Relaxed structures: WMoN2

In WMoN2, every Mo atom was replaced by V or Zr. Each began in the structure of WMoN2, and the atoms and the lattice relaxed within its symmetry.

WZrN2 (Pmma), unstable to distortion according to a learned potential, relaxed in PBE (Quantum ESPRESSO):
{"group": "Pmma", "cell": {"a": 5.881, "b": 2.967, "c": 5.132}, "sites": [["N", "2e", 0.25, 0, 0.314], ["N", "2f", 0.25, 0.5, 0.847], ["W", "2a", 0, 0, 0], ["Zr", "2d", 0, 0.5, 0.5]]}

WZrN2 (Pmma), held on the lattice of WMoN2, relaxed in r2SCAN (VASP):
{"group": "Pmma", "cell": {"a": 5.735, "b": 2.847, "c": 4.93}, "sites": [["N", "2e", 0.25, 0, 0.3161], ["N", "2f", 0.25, 0.5, 0.8459], ["W", "2a", 0, 0, 0], ["Zr", "2d", 0, 0.5, 0.5]]}

WZrN2 (Pmma), held on the lattice of WMoN2, relaxed in PBE (Quantum ESPRESSO):
{"group": "Pmma", "cell": {"a": 5.742, "b": 2.857, "c": 4.946}, "sites": [["N", "2e", 0.25, 0, 0.3151], ["N", "2f", 0.25, 0.5, 0.8466], ["W", "2a", 0, 0, 0], ["Zr", "2d", 0, 0.5, 0.5]]}
